Relaxed structures: HfTa3V8

The amount of Bi in HfTa3V8 was varied, by putting it in place of one Ta atom (next to 4 Ta and 12 V) in cells of 36 and 24 atoms. In each cell the atoms and the lattice relaxed.

HfTa3V8 (P3m1), relaxed in r2SCAN+D3(BJ):
{"group": "P3m1", "cell": {"a": 5.063, "c": 8.07}, "sites": [["Hf", "1a", 0, 0, 0.9998], ["Ta", "1a", 0, 0, 0.3785], ["Ta", "1c", "2/3", "1/3", 0.4996], ["Ta", "1c", "2/3", "1/3", 0.8715], ["V", "1b", "1/3", "2/3", 0.4376], ["V", "1b", "1/3", "2/3", 0.9368], ["V", "3d", 0.1636, 0.3272, 0.6835], ["V", "3d", 0.5037, 0.0074, 0.1903]]}

HfTa3V8 (P3m1), relaxed in HSE06:
{"group": "P3m1", "cell": {"a": 5.108, "c": 7.983}, "sites": [["Hf", "1a", 0, 0, 0.9996], ["Ta", "1a", 0, 0, 0.3794], ["Ta", "1c", "2/3", "1/3", 0.4988], ["Ta", "1c", "2/3", "1/3", 0.873], ["V", "1b", "1/3", "2/3", 0.4377], ["V", "1b", "1/3", "2/3", 0.9372], ["V", "3d", 0.1632, 0.3265, 0.6834], ["V", "3d", 0.5039, 0.0078, 0.1898]]}

HfTa3V8 (P3m1), relaxed in HISS:
{"group": "P3m1", "cell": {"a": 5.11, "c": 7.917}, "sites": [["Hf", "1a", 0, 0, 0.9994], ["Ta", "1a", 0, 0, 0.3797], ["Ta", "1c", "2/3", "1/3", 0.4983], ["Ta", "1c", "2/3", "1/3", 0.8742], ["V", "1b", "1/3", "2/3", 0.4376], ["V", "1b", "1/3", "2/3", 0.9376], ["V", "3d", 0.1627, 0.3255, 0.6834], ["V", "3d", 0.5044, 0.0089, 0.1894]]}

Bi substituting for Ta (next to 4 Ta and 12 V) in HfTa3V8 (P3m1), 11.1% Bi, relaxed in r2SCAN:
{"group": "P31m", "cell": {"a": 8.857, "c": 8.131}, "sites": [["Bi", "1a", 0, 0, 0.5042], ["Hf", "3c", 0, 0.3334, 0.0003], ["Ta", "1a", 0, 0, 0.8842], ["Ta", "2b", "1/3", "2/3", 0.499], ["Ta", "2b", "1/3", "2/3", 0.8723], ["Ta", "3c", 0, 0.3406, 0.3757], ["V", "3c", 0, 0.4949, 0.6816], ["V", "3c", 0, 0.663, 0.4361], ["V", "3c", 0, 0.6639, 0.9358], ["V", "3c", 0, 0.8344, 0.1822], ["V", "6d", 0.1691, 0.3409, 0.6867], ["V", "6d", 0.1695, 0.6659, 0.1916]]}

Bi substituting for Ta (next to 4 Ta and 12 V) in HfTa3V8 (P3m1), 11.1% Bi, relaxed in PBEsol:
{"group": "P31m", "cell": {"a": 8.771, "c": 8.097}, "sites": [["Bi", "1a", 0, 0, 0.5048], ["Hf", "3c", 0, 0.3336, 0.0003], ["Ta", "1a", 0, 0, 0.8823], ["Ta", "2b", "1/3", "2/3", 0.4992], ["Ta", "2b", "1/3", "2/3", 0.8717], ["Ta", "3c", 0, 0.3396, 0.3758], ["V", "3c", 0, 0.4951, 0.6827], ["V", "3c", 0, 0.6632, 0.4362], ["V", "3c", 0, 0.6645, 0.9358], ["V", "3c", 0, 0.8346, 0.1833], ["V", "6d", 0.1681, 0.3398, 0.6865], ["V", "6d", 0.1694, 0.6653, 0.1909]]}

Bi substituting for Ta (next to 4 Ta and 12 V) in HfTa3V8 (P3m1), 11.1% Bi, relaxed in r2SCAN+D3(BJ):
{"group": "P31m", "cell": {"a": 8.804, "c": 8.084}, "sites": [["Bi", "1a", 0, 0, 0.504], ["Hf", "3c", 0, 0.3333, 0.0003], ["Ta", "1a", 0, 0, 0.8831], ["Ta", "2b", "1/3", "2/3", 0.4991], ["Ta", "2b", "1/3", "2/3", 0.8724], ["Ta", "3c", 0, 0.3397, 0.3757], ["V", "3c", 0, 0.4948, 0.6819], ["V", "3c", 0, 0.6633, 0.4361], ["V", "3c", 0, 0.6638, 0.9357], ["V", "3c", 0, 0.8347, 0.1827], ["V", "6d", 0.1686, 0.3402, 0.6866], ["V", "6d", 0.1695, 0.6657, 0.1914]]}

Bi substituting for Ta (next to 4 Ta and 12 V) in HfTa3V8 (P3m1), 11.1% Bi, relaxed in HSE06:
{"group": "P31m", "cell": {"a": 8.885, "c": 8.02}, "sites": [["Bi", "1a", 0, 0, 0.4969], ["Hf", "3c", 0, 0.6674, 0.9993], ["Ta", "1a", 0, 0, 0.1122], ["Ta", "2b", "1/3", "2/3", 0.1266], ["Ta", "2b", "1/3", "2/3", 0.5011], ["Ta", "3c", 0, 0.6584, 0.6239], ["V", "3c", 0, 0.1649, 0.819], ["V", "3c", 0, 0.3366, 0.5643], ["V", "3c", 0, 0.3376, 0.0648], ["V", "3c", 0, 0.5072, 0.3203], ["V", "6d", 0.1701, 0.5032, 0.8073], ["V", "6d", 0.1704, 0.3419, 0.3135]]}

Bi substituting for Ta (next to 4 Ta and 12 V) in HfTa3V8 (P3m1), 11.1% Bi, relaxed in HISS:
{"group": "P31m", "cell": {"a": 8.892, "c": 7.954}, "sites": [["Bi", "1a", 0, 0, 0.5023], ["Hf", "3c", 0, 0.3326, 0.0006], ["Ta", "1a", 0, 0, 0.8894], ["Ta", "2b", "1/3", "2/3", 0.4985], ["Ta", "2b", "1/3", "2/3", 0.8733], ["Ta", "3c", 0, 0.342, 0.3764], ["V", "3c", 0, 0.4909, 0.6785], ["V", "3c", 0, 0.6621, 0.9344], ["V", "3c", 0, 0.6632, 0.4357], ["V", "3c", 0, 0.8354, 0.1811], ["V", "6d", 0.1702, 0.8281, 0.6872], ["V", "6d", 0.1705, 0.6677, 0.1928]]}

Bi substituting for Ta (next to 4 Ta and 12 V) in HfTa3V8 (P3m1), 16.7% Bi, relaxed in r2SCAN:
24
Lattice="2.5538 -4.4233 0 2.5538 4.4233 0 0 0 16.3642" pbc="T T T"
V 1.28 -2.21 1.484
V 3.828 -2.21 1.484
V 2.554 -0.003 1.484
Ta 0 0 2.988
V 2.554 1.474 3.509
Bi 2.554 -1.474 4.103
V 1.258 0.726 5.687
V 3.85 0.726 5.687
V 2.554 2.971 5.687
Ta 2.554 -1.474 7.227
V 2.554 1.474 7.715
Hf 0 0 8.231
V 1.303 -2.196 9.772
V 3.804 -2.196 9.772
V 2.554 -0.031 9.772
Ta 0 0 11.297
V 2.554 1.474 11.767
Ta 2.554 -1.474 12.266
V 1.25 0.722 13.75
V 3.857 0.722 13.75
V 2.554 2.98 13.75
Ta 2.554 -1.474 15.288
V 2.554 1.474 15.784
Hf 0 0 16.313

Bi substituting for Ta (next to 4 Ta and 12 V) in HfTa3V8 (P3m1), 16.7% Bi, relaxed in PBEsol:
24
Lattice="2.529 -4.3804 0 2.529 4.3804 0 0 0 16.2996" pbc="T T T"
V 1.275 -2.184 1.471
V 3.783 -2.184 1.471
V 2.529 -0.012 1.471
Ta 0 0 2.982
V 2.529 1.46 3.499
Bi 2.529 -1.46 4.091
V 1.245 0.719 5.656
V 3.813 0.719 5.656
V 2.529 2.943 5.656
Ta 2.529 -1.46 7.195
V 2.529 1.46 7.686
Hf 0 0 8.199
V 1.29 -2.175 9.733
V 3.768 -2.175 9.733
V 2.529 -0.03 9.733
Ta 0 0 11.25
V 2.529 1.46 11.725
Ta 2.529 -1.46 12.222
V 1.24 0.716 13.702
V 3.818 0.716 13.702
V 2.529 2.949 13.702
Ta 2.529 -1.46 15.229
V 2.529 1.46 15.727
Hf 0 0 16.249

Bi substituting for Ta (next to 4 Ta and 12 V) in HfTa3V8 (P3m1), 16.7% Bi, relaxed in r2SCAN+D3(BJ):
24
Lattice="2.5378 -4.3957 0 2.5378 4.3957 0 0 0 16.2749" pbc="T T T"
V 1.275 -2.194 1.479
V 3.801 -2.194 1.479
V 2.538 -0.007 1.479
Ta 0 0 2.977
V 2.538 1.465 3.492
Bi 2.538 -1.465 4.081
V 1.249 0.721 5.649
V 3.826 0.721 5.649
V 2.538 2.953 5.649
Ta 2.538 -1.465 7.183
V 2.538 1.465 7.671
Hf 0 0 8.184
V 1.295 -2.183 9.716
V 3.78 -2.183 9.716
V 2.538 -0.03 9.716
Ta 0 0 11.233
V 2.538 1.465 11.703
Ta 2.538 -1.465 12.2
V 1.242 0.717 13.679
V 3.833 0.717 13.679
V 2.538 2.961 13.679
Ta 2.538 -1.465 15.208
V 2.538 1.465 15.701
Hf 0 0 16.227

Bi substituting for Ta (next to 4 Ta and 12 V) in HfTa3V8 (P3m1), 16.7% Bi, relaxed in HSE06:
24
Lattice="2.5632 -4.4396 0 2.5632 4.4396 0 0 0 16.1316" pbc="T T T"
V 2.563 0.031 1.491
V 1.309 2.204 1.491
V 3.818 2.204 1.491
Ta 0 0 2.951
V 2.563 1.48 3.475
Bi 2.563 -1.48 4.042
V 1.268 0.732 5.612
V 3.859 0.732 5.612
V 2.563 2.976 5.612
Ta 2.563 -1.48 7.131
V 2.563 1.48 7.591
Hf 0 0 8.11
V 1.309 -2.204 9.623
V 3.817 -2.204 9.623
V 2.563 -0.032 9.623
Ta 0 0 11.137
V 2.563 1.48 11.582
Ta 2.563 -1.48 12.078
V 1.246 0.719 13.546
V 3.881 0.719 13.546
V 2.563 3.001 13.546
Ta 2.563 -1.48 15.062
V 2.563 1.48 15.546
Hf 0 0 16.084

Bi substituting for Ta (next to 4 Ta and 12 V) in HfTa3V8 (P3m1), 16.7% Bi, relaxed in HISS:
24
Lattice="2.5699 -4.4512 0 2.5699 4.4512 0 0 0 15.964" pbc="T T T"
V 2.57 0.052 1.482
V 1.33 2.2 1.482
V 3.81 2.2 1.482
Ta 0 0 2.934
V 2.57 1.484 3.473
Bi 2.57 -1.484 4.003
V 1.279 0.738 5.545
V 3.861 0.738 5.545
V 2.57 2.974 5.545
Ta 2.57 -1.484 7.063
V 2.57 1.484 7.492
Hf 0 0 8.015
V 1.326 -2.202 9.515
V 3.814 -2.202 9.515
V 2.57 -0.047 9.515
Ta 0 0 11.016
V 2.57 1.484 11.454
Ta 2.57 -1.484 11.951
V 1.235 0.713 13.407
V 3.905 0.713 13.407
V 2.57 3.025 13.407
Ta 2.57 -1.484 14.904
V 2.57 1.484 15.384
Hf 0 0 15.928
